Orthorhombic W2CrS6O3 from first principles

W2CrS6O3 was built from W2MoO9 (Cmmm; itself made from WO3 by substitution) by replacing 66.7% of the O by S in an ordered pattern, then replacing Mo by Cr.

Method
The geometry is from PBEsol (VASP, 520 eV cutoff) under symmetry constraints. Single-point runs followed with r2SCAN (VASP). Values from the machine-learned potential PET-OMat-S follow a separate relaxation.

Computing times, on virtual CPUs of a shared server
Method | k-points | One run
PBEsol (VASP) | 4×4×9 | 2.8 min on 12 CPUs
r2SCAN (VASP) | 4×4×9 | 8.9 min on 12 CPUs
HSE06 (VASP) | 2×2×5 | 22 min on 16 CPUs
PET-OMat-S | n/a | under 1 s on 1 CPU
One run is the wall time to compute the 12-atom cell from scratch, at fixed geometry with those k-points, plus any analysis of its bands, orbitals and charges, which differs between methods.

A machine-learned potential finds that this structure, once disturbed, distorts and gains at least 92 meV per atom. The density of states is a broadened average over interpolated bands, and can be 20% or more from the value at the Fermi level itself. The formation energy's elemental references include the S8 molecule. The spins were started parallel, and another order may lie lower.

Properties
Method | Formation energy (eV/atom) | Spin moment per atom (μB) | Volume per atom (Å³) | Density of states within 0.4 eV of E_F (states/eV per atom)
PBEsol | −0.719 | 0.21 | 23.05 | 0.42
PET-OMat-S | n/a | n/a | 25.11 | n/a
r2SCAN | n/a | 0.21 | n/a | 0.37

It has no band gap in PBEsol, and the states at the Fermi level are mainly Cr d, W d and S p.

Stability
At 0 K, PET-OMat-S finds it unstable, with imaginary vibration at the zone centre (down to 52i cm⁻¹).

Structure
The crystal is orthorhombic (Cmmm). Its primitive cell in extended XYZ format, in Å:
12
Lattice="0 -8.6811 -4.2785 0 8.6811 -4.2785 3.7232 0 0" pbc="T T T"
S 0 2.21 -5.319
S 0 5.266 -4.278
S 0 -2.21 -3.238
S 0 -2.21 -5.319
S 0 2.21 -3.238
S 0 -5.266 -4.278
O 1.862 0 -4.278
O 1.862 4.341 -2.139
O 1.862 -4.341 -2.139
Cr 0 0 -4.278
W 0 -4.341 -2.139
W 0 4.341 -2.139